Relaxed structures: YScO3

In YScO3, every Sc atom was replaced by Al, Ti or Lu. Each began in the structure of YScO3, and the atoms and the lattice relaxed within its symmetry.

YTiO3 (P63/mmc), spin-polarized, unstable to distortion according to a learned potential, relaxed in PBEsol (VASP):
{"group": "P6_3/mmc", "cell": {"a": 3.477, "c": 11.929}, "sites": [["O", "2b", 0, 0, 0.25], ["O", "4f", "1/3", "2/3", 0.085], ["Ti", "2c", "1/3", "2/3", 0.25], ["Y", "2a", 0, 0, 0]]}

YLuO3 (P63/mmc), relaxed in PBEsol (VASP):
{"group": "P6_3/mmc", "cell": {"a": 3.637, "c": 12.611}, "sites": [["Lu", "2c", "1/3", "2/3", 0.25], ["O", "2b", 0, 0, 0.25], ["O", "4f", "1/3", "2/3", 0.0775], ["Y", "2a", 0, 0, 0]]}

YTiO3 (P63/mmc), held on the lattice of YScO3, spin-polarized, relaxed in PBEsol (VASP):
{"group": "P6_3/mmc", "cell": {"a": 3.55, "c": 12.204}, "sites": [["O", "2b", 0, 0, 0.25], ["O", "4f", "1/3", "2/3", 0.0853], ["Ti", "2c", "1/3", "2/3", 0.25], ["Y", "2a", 0, 0, 0]]}
